Relaxed structures: MgCd2Hg3Te6

In MgCd2Hg3Te6, every Mg atom was replaced by Be or Zn. Each began in the structure of MgCd2Hg3Te6, and the atoms and the lattice relaxed within its symmetry.

MgCd2Hg3Te6 (P3m1), relaxed in PBEsol:
{"group": "P3m1", "cell": {"a": 4.598, "c": 22.423}, "sites": [["Cd", "1b", "1/3", "2/3", 0.1669], ["Cd", "1c", "2/3", "1/3", 0.3338], ["Hg", "1a", 0, 0, 0.501], ["Hg", "1a", 0, 0, 0.9995], ["Hg", "1c", "2/3", "1/3", 0.832], ["Mg", "1b", "1/3", "2/3", 0.6652], ["Te", "1a", 0, 0, 0.1254], ["Te", "1a", 0, 0, 0.6272], ["Te", "1b", "1/3", "2/3", 0.2924], ["Te", "1b", "1/3", "2/3", 0.7901], ["Te", "1c", "2/3", "1/3", 0.4591], ["Te", "1c", "2/3", "1/3", 0.9575]]}

MgCd2Hg3Te6 (P3m1), relaxed in r2SCAN+rVV10+SOC:
{"group": "P3m1", "cell": {"a": 4.601, "c": 22.441}, "sites": [["Cd", "1b", "1/3", "2/3", 0.1662], ["Cd", "1c", "2/3", "1/3", 0.3342], ["Hg", "1a", 0, 0, 0.5018], ["Hg", "1a", 0, 0, 0.9986], ["Hg", "1c", "2/3", "1/3", 0.832], ["Mg", "1b", "1/3", "2/3", 0.6654], ["Te", "1a", 0, 0, 0.1245], ["Te", "1a", 0, 0, 0.628], ["Te", "1b", "1/3", "2/3", 0.2923], ["Te", "1b", "1/3", "2/3", 0.79], ["Te", "1c", "2/3", "1/3", 0.4599], ["Te", "1c", "2/3", "1/3", 0.9572]]}

BeCd2Hg3Te6 (P3m1), relaxed in PBEsol:
{"group": "P3m1", "cell": {"a": 4.496, "c": 22.141}, "sites": [["Be", "1b", "1/3", "2/3", 0.6674], ["Cd", "1b", "1/3", "2/3", 0.1673], ["Cd", "1c", "2/3", "1/3", 0.3397], ["Hg", "1a", 0, 0, 0.5132], ["Hg", "1a", 0, 0, 0.995], ["Hg", "1c", "2/3", "1/3", 0.8224], ["Te", "1a", 0, 0, 0.1214], ["Te", "1a", 0, 0, 0.6398], ["Te", "1b", "1/3", "2/3", 0.2936], ["Te", "1b", "1/3", "2/3", 0.776], ["Te", "1c", "2/3", "1/3", 0.4658], ["Te", "1c", "2/3", "1/3", 0.9483]]}

ZnCd2Hg3Te6 (P3m1), relaxed in r2SCAN:
{"group": "P3m1", "cell": {"a": 4.589, "c": 22.516}, "sites": [["Cd", "1b", "1/3", "2/3", 0.167], ["Cd", "1c", "2/3", "1/3", 0.3366], ["Hg", "1a", 0, 0, 0.507], ["Hg", "1a", 0, 0, 0.9974], ["Hg", "1c", "2/3", "1/3", 0.8275], ["Te", "1a", 0, 0, 0.1235], ["Te", "1a", 0, 0, 0.6331], ["Te", "1b", "1/3", "2/3", 0.2929], ["Te", "1b", "1/3", "2/3", 0.7835], ["Te", "1c", "2/3", "1/3", 0.4623], ["Te", "1c", "2/3", "1/3", 0.9532], ["Zn", "1b", "1/3", "2/3", 0.6658]]}

ZnCd2Hg3Te6 (P3m1), relaxed in PBEsol:
{"group": "P3m1", "cell": {"a": 4.547, "c": 22.301}, "sites": [["Cd", "1b", "1/3", "2/3", 0.1672], ["Cd", "1c", "2/3", "1/3", 0.3367], ["Hg", "1a", 0, 0, 0.5069], ["Hg", "1a", 0, 0, 0.9976], ["Hg", "1c", "2/3", "1/3", 0.8275], ["Te", "1a", 0, 0, 0.1236], ["Te", "1a", 0, 0, 0.633], ["Te", "1b", "1/3", "2/3", 0.293], ["Te", "1b", "1/3", "2/3", 0.7835], ["Te", "1c", "2/3", "1/3", 0.4623], ["Te", "1c", "2/3", "1/3", 0.9532], ["Zn", "1b", "1/3", "2/3", 0.6654]]}

ZnCd2Hg3Te6 (P3m1), relaxed in r2SCAN+rVV10+SOC:
{"group": "P3m1", "cell": {"a": 4.551, "c": 22.346}, "sites": [["Cd", "1b", "1/3", "2/3", 0.1668], ["Cd", "1c", "2/3", "1/3", 0.3372], ["Hg", "1a", 0, 0, 0.5074], ["Hg", "1a", 0, 0, 0.9969], ["Hg", "1c", "2/3", "1/3", 0.8276], ["Te", "1a", 0, 0, 0.1227], ["Te", "1a", 0, 0, 0.6333], ["Te", "1b", "1/3", "2/3", 0.2928], ["Te", "1b", "1/3", "2/3", 0.7838], ["Te", "1c", "2/3", "1/3", 0.463], ["Te", "1c", "2/3", "1/3", 0.9529], ["Zn", "1b", "1/3", "2/3", 0.6657]]}
